Relaxed structures: BaMg2Ge2

In BaMg2Ge2, every Ba atom was replaced by Ca or Eu. Each began in the structure of BaMg2Ge2, and the atoms and the lattice relaxed within its symmetry.

BaMg2Ge2 (I4/mmm), relaxed in PBEsol (VASP):
{"group": "I4/mmm", "cell": {"a": 4.623, "c": 11.318}, "sites": [["Ba", "2a", 0, 0, 0], ["Ge", "4e", 0, 0, 0.3853], ["Mg", "4d", 0, 0.5, 0.25]]}

BaMg2Ge2 (I4/mmm), relaxed in LDA (GPAW):
{"group": "I4/mmm", "cell": {"a": 4.58, "c": 11.179}, "sites": [["Ba", "2a", 0, 0, 0], ["Ge", "4e", 0, 0, 0.385], ["Mg", "4d", 0, 0.5, 0.25]]}

BaMg2Ge2 (I4/mmm), relaxed in OFR2 (VASP):
{"group": "I4/mmm", "cell": {"a": 4.611, "c": 11.317}, "sites": [["Ba", "2a", 0, 0, 0], ["Ge", "4e", 0, 0, 0.3845], ["Mg", "4d", 0, 0.5, 0.25]]}

CaMg2Ge2 (I4/mmm), relaxed in LDA (GPAW):
{"group": "I4/mmm", "cell": {"a": 4.321, "c": 11.303}, "sites": [["Ca", "2a", 0, 0, 0], ["Ge", "4e", 0, 0, 0.3907], ["Mg", "4d", 0, 0.5, 0.25]]}

CaMg2Ge2 (I4/mmm), relaxed in r2SCAN (VASP):
{"group": "I4/mmm", "cell": {"a": 4.403, "c": 11.392}, "sites": [["Ca", "2a", 0, 0, 0], ["Ge", "4e", 0, 0, 0.3896], ["Mg", "4d", 0, 0.5, 0.25]]}

CaMg2Ge2 (I4/mmm), relaxed in OFR2 (VASP):
{"group": "I4/mmm", "cell": {"a": 4.367, "c": 11.353}, "sites": [["Ca", "2a", 0, 0, 0], ["Ge", "4e", 0, 0, 0.3901], ["Mg", "4d", 0, 0.5, 0.25]]}

EuMg2Ge2 (I4/mmm), spin-polarized, relaxed in r2SCAN (VASP):
{"group": "I4/mmm", "cell": {"a": 4.409, "c": 11.45}, "sites": [["Eu", "2a", 0, 0, 0], ["Ge", "4e", 0, 0, 0.3898], ["Mg", "4d", 0, 0.5, 0.25]]}

CaMg2Ge2 (I4/mmm), held on the lattice of BaMg2Ge2, relaxed in PBEsol (VASP):
{"group": "I4/mmm", "cell": {"a": 4.623, "c": 11.318}, "sites": [["Ca", "2a", 0, 0, 0], ["Ge", "4e", 0, 0, 0.3878], ["Mg", "4d", 0, 0.5, 0.25]]}

CaMg2Ge2 (I4/mmm), held on the lattice of BaMg2Ge2, relaxed in r2SCAN (VASP):
{"group": "I4/mmm", "cell": {"a": 4.659, "c": 11.357}, "sites": [["Ca", "2a", 0, 0, 0], ["Ge", "4e", 0, 0, 0.3866], ["Mg", "4d", 0, 0.5, 0.25]]}

CaMg2Ge2 (I4/mmm), held on the lattice of BaMg2Ge2, relaxed in OFR2 (VASP):
{"group": "I4/mmm", "cell": {"a": 4.611, "c": 11.318}, "sites": [["Ca", "2a", 0, 0, 0], ["Ge", "4e", 0, 0, 0.3873], ["Mg", "4d", 0, 0.5, 0.25]]}
